Relaxed structures: Ta3Ru2Al

Films of Ta3Ru2Al with (110) faces were cut to different thicknesses. Each has the bulk's composition, and bare surfaces. Indices refer to the conventional cell of the ordered crystal (P4/mmm). The in-plane lattice was held at the bulk's, and all atoms relaxed.

The (110) surface of Ta3Ru2Al (P4/mmm), 4.2 Å film, relaxed in r2SCAN:
12
Lattice="10.9172 0 0 0 4.2248 0 0 0 15.1018" pbc="T T F"
Ta 0 0 6.401
Ta 3.246 0 6.597
Ta 7.671 0 6.597
Ru 1.553 2.112 6.586
Ru 9.364 2.112 6.586
Al 5.459 2.112 6.681
Al 5.459 0 8.421
Ru 1.553 0 8.516
Ru 9.364 0 8.516
Ta 3.246 2.112 8.505
Ta 7.671 2.112 8.505
Ta 0 2.112 8.701

The (110) surface of Ta3Ru2Al (P4/mmm), 4.2 Å film, relaxed in PBEsol:
12
Lattice="10.8536 0 0 0 4.2041 0 0 0 15.1018" pbc="T T F"
Ta 0 0 6.407
Ta 3.237 0 6.6
Ta 7.617 0 6.6
Ru 1.547 2.102 6.59
Ru 9.307 2.102 6.59
Al 5.427 2.102 6.67
Al 5.427 0 8.432
Ru 1.547 0 8.511
Ru 9.307 0 8.511
Ta 3.237 2.102 8.502
Ta 7.617 2.102 8.502
Ta 0 2.102 8.695

The (110) surface of Ta3Ru2Al (P4/mmm), 6.3 Å film, relaxed in r2SCAN:
18
Lattice="10.9172 0 0 0 4.2248 0 0 0 17.2036" pbc="T T F"
Ta 0 0 6.236
Ru 1.575 2.112 6.564
Al 5.459 2.112 6.624
Ru 9.342 2.112 6.564
Ta 3.201 0 6.673
Ta 7.716 0 6.673
Ru 1.511 0 8.602
Al 5.459 0 8.602
Ru 9.406 0 8.602
Ta 0 2.112 8.602
Ta 3.47 2.112 8.602
Ta 7.447 2.112 8.602
Ta 3.201 0 10.53
Ta 7.716 0 10.53
Ru 1.575 2.112 10.64
Al 5.459 2.112 10.58
Ru 9.342 2.112 10.64
Ta 0 0 10.968

The (110) surface of Ta3Ru2Al (P4/mmm), 6.3 Å film, relaxed in PBEsol:
18
Lattice="10.8536 0 0 0 4.2041 0 0 0 17.2036" pbc="T T F"
Ta 0 0 6.251
Ru 1.572 2.102 6.572
Al 5.427 2.102 6.621
Ru 9.282 2.102 6.572
Ta 3.184 0 6.675
Ta 7.67 0 6.675
Ru 1.506 0 8.602
Al 5.427 0 8.602
Ru 9.348 0 8.602
Ta 0 2.102 8.602
Ta 3.455 2.102 8.602
Ta 7.399 2.102 8.602
Ta 3.184 0 10.528
Ta 7.67 0 10.528
Ru 1.572 2.102 10.632
Al 5.427 2.102 10.582
Ru 9.282 2.102 10.632
Ta 0 0 10.953

The (110) surface of Ta3Ru2Al (P4/mmm), 8.4 Å film, relaxed in r2SCAN:
24
Lattice="10.9172 0 0 0 4.2248 0 0 0 19.3054" pbc="T T F"
Ta 0 0 6.229
Ru 1.587 2.112 6.532
Ru 9.33 2.112 6.532
Ta 3.229 0 6.705
Ta 7.689 0 6.705
Al 5.459 2.112 6.661
Ta 0 2.112 8.498
Ru 1.529 0 8.593
Al 5.459 0 8.565
Ru 9.388 0 8.593
Ta 3.463 2.112 8.653
Ta 7.454 2.112 8.653
Ta 3.463 0 10.652
Ta 7.454 0 10.652
Ru 1.529 2.112 10.713
Al 5.459 2.112 10.741
Ru 9.388 2.112 10.713
Ta 0 0 10.807
Al 5.459 0 12.644
Ta 3.229 2.112 12.6
Ta 7.689 2.112 12.6
Ru 1.587 0 12.773
Ru 9.33 0 12.773
Ta 0 2.112 13.077

The (110) surface of Ta3Ru2Al (P4/mmm), 8.4 Å film, relaxed in PBEsol:
24
Lattice="10.8536 0 0 0 4.2041 0 0 0 19.3054" pbc="T T F"
Ta 0 0 6.248
Ru 1.583 2.102 6.543
Ru 9.27 2.102 6.543
Ta 3.205 0 6.709
Ta 7.649 0 6.709
Al 5.427 2.102 6.654
Ta 0 2.102 8.507
Ru 1.526 0 8.6
Al 5.427 0 8.567
Ru 9.328 0 8.6
Ta 3.445 2.102 8.652
Ta 7.409 2.102 8.652
Ta 3.445 0 10.654
Ta 7.409 0 10.654
Ru 1.526 2.102 10.705
Al 5.427 2.102 10.738
Ru 9.328 2.102 10.705
Ta 0 0 10.798
Ta 3.205 2.102 12.596
Ta 7.649 2.102 12.596
Al 5.427 0 12.652
Ru 1.583 0 12.762
Ru 9.27 0 12.762
Ta 0 2.102 13.057
